Relaxed structures: MgHg3S4

In MgHg3S4, every Mg atom was replaced by Be, Cd, Sn or Pb. Each began in the structure of MgHg3S4, and the atoms and the lattice relaxed within its symmetry.

MgHg3S4 (P-43m), relaxed in BLYP (our DFT code):
{"group": "P-43m", "cell": {"a": 6.036}, "sites": [["Hg", "3c", 0, 0.5, 0.5], ["Mg", "1a", 0, 0, 0], ["S", "4e", 0.2398, 0.2398, 0.2398]]}

MgHg3S4 (P-43m), relaxed in HISS (our DFT code):
{"group": "P-43m", "cell": {"a": 5.82}, "sites": [["Hg", "3c", 0, 0.5, 0.5], ["Mg", "1a", 0, 0, 0], ["S", "4e", 0.2435, 0.2435, 0.2435]]}

MgHg3S4 (P-43m), relaxed in LDA (SIESTA):
{"group": "P-43m", "cell": {"a": 5.78}, "sites": [["Hg", "3c", 0, 0.5, 0.5], ["Mg", "1a", 0, 0, 0], ["S", "4e", 0.2441, 0.2441, 0.2441]]}

BeHg3S4 (P-43m), relaxed in BLYP (our DFT code):
{"group": "P-43m", "cell": {"a": 5.815}, "sites": [["Be", "1a", 0, 0, 0], ["Hg", "3c", 0, 0.5, 0.5], ["S", "4e", 0.2164, 0.2164, 0.2164]]}

BeHg3S4 (P-43m), relaxed in HISS (our DFT code):
{"group": "P-43m", "cell": {"a": 5.608}, "sites": [["Be", "1a", 0, 0, 0], ["Hg", "3c", 0, 0.5, 0.5], ["S", "4e", 0.2205, 0.2205, 0.2205]]}

CdHg3S4 (P-43m), relaxed in HSE06 (our DFT code):
{"group": "P-43m", "cell": {"a": 5.913}, "sites": [["Cd", "1a", 0, 0, 0], ["Hg", "3c", 0, 0.5, 0.5], ["S", "4e", 0.249, 0.249, 0.249]]}

CdHg3S4 (P-43m), relaxed in BLYP (our DFT code):
{"group": "P-43m", "cell": {"a": 6.114}, "sites": [["Cd", "1a", 0, 0, 0], ["Hg", "3c", 0, 0.5, 0.5], ["S", "4e", 0.2474, 0.2474, 0.2474]]}

CdHg3S4 (P-43m), relaxed in HISS (our DFT code):
{"group": "P-43m", "cell": {"a": 5.873}, "sites": [["Cd", "1a", 0, 0, 0], ["Hg", "3c", 0, 0.5, 0.5], ["S", "4e", 0.2492, 0.2492, 0.2492]]}

SnHg3S4 (P-43m), relaxed in PBEsol (VASP):
{"group": "P-43m", "cell": {"a": 6.016}, "sites": [["Hg", "3c", 0, 0.5, 0.5], ["S", "4e", 0.2612, 0.2612, 0.2612], ["Sn", "1a", 0, 0, 0]]}

SnHg3S4 (P-43m), relaxed in BLYP (our DFT code):
{"group": "P-43m", "cell": {"a": 6.266}, "sites": [["Hg", "3c", 0, 0.5, 0.5], ["S", "4e", 0.2586, 0.2586, 0.2586], ["Sn", "1a", 0, 0, 0]]}

SnHg3S4 (P-43m), relaxed in HISS (our DFT code):
{"group": "P-43m", "cell": {"a": 6.02}, "sites": [["Hg", "3c", 0, 0.5, 0.5], ["S", "4e", 0.2636, 0.2636, 0.2636], ["Sn", "1a", 0, 0, 0]]}

PbHg3S4 (P-43m), relaxed in HSE06 (our DFT code):
{"group": "P-43m", "cell": {"a": 6.087}, "sites": [["Hg", "3c", 0, 0.5, 0.5], ["Pb", "1a", 0, 0, 0], ["S", "4e", 0.2666, 0.2666, 0.2666]]}

PbHg3S4 (P-43m), relaxed in PBEsol (VASP):
{"group": "P-43m", "cell": {"a": 6.044}, "sites": [["Hg", "3c", 0, 0.5, 0.5], ["Pb", "1a", 0, 0, 0], ["S", "4e", 0.2663, 0.2663, 0.2663]]}

PbHg3S4 (P-43m), relaxed in BLYP (our DFT code):
{"group": "P-43m", "cell": {"a": 6.294}, "sites": [["Hg", "3c", 0, 0.5, 0.5], ["Pb", "1a", 0, 0, 0], ["S", "4e", 0.2636, 0.2636, 0.2636]]}

PbHg3S4 (P-43m), relaxed in HISS (our DFT code):
{"group": "P-43m", "cell": {"a": 6.046}, "sites": [["Hg", "3c", 0, 0.5, 0.5], ["Pb", "1a", 0, 0, 0], ["S", "4e", 0.2673, 0.2673, 0.2673]]}

PbHg3S4 (P-43m), relaxed in LDA (SIESTA):
{"group": "P-43m", "cell": {"a": 5.999}, "sites": [["Hg", "3c", 0, 0.5, 0.5], ["Pb", "1a", 0, 0, 0], ["S", "4e", 0.2676, 0.2676, 0.2676]]}

CdHg3S4 (P-43m), held on the lattice of MgHg3S4, relaxed in HSE06 (our DFT code):
{"group": "P-43m", "cell": {"a": 5.855}, "sites": [["Cd", "1a", 0, 0, 0], ["Hg", "3c", 0, 0.5, 0.5], ["S", "4e", 0.2489, 0.2489, 0.2489]]}

CdHg3S4 (P-43m), held on the lattice of MgHg3S4, relaxed in PBEsol (VASP):
{"group": "P-43m", "cell": {"a": 5.826}, "sites": [["Cd", "1a", 0, 0, 0], ["Hg", "3c", 0, 0.5, 0.5], ["S", "4e", 0.2486, 0.2486, 0.2486]]}

CdHg3S4 (P-43m), held on the lattice of MgHg3S4, relaxed in r2SCAN (our DFT code):
{"group": "P-43m", "cell": {"a": 5.859}, "sites": [["Cd", "1a", 0, 0, 0], ["Hg", "3c", 0, 0.5, 0.5], ["S", "4e", 0.2484, 0.2484, 0.2484]]}

CdHg3S4 (P-43m), held on the lattice of MgHg3S4, relaxed in BLYP (our DFT code):
{"group": "P-43m", "cell": {"a": 6.035}, "sites": [["Cd", "1a", 0, 0, 0], ["Hg", "3c", 0, 0.5, 0.5], ["S", "4e", 0.2475, 0.2475, 0.2475]]}

CdHg3S4 (P-43m), held on the lattice of MgHg3S4, relaxed in HISS (our DFT code):
{"group": "P-43m", "cell": {"a": 5.821}, "sites": [["Cd", "1a", 0, 0, 0], ["Hg", "3c", 0, 0.5, 0.5], ["S", "4e", 0.2491, 0.2491, 0.2491]]}
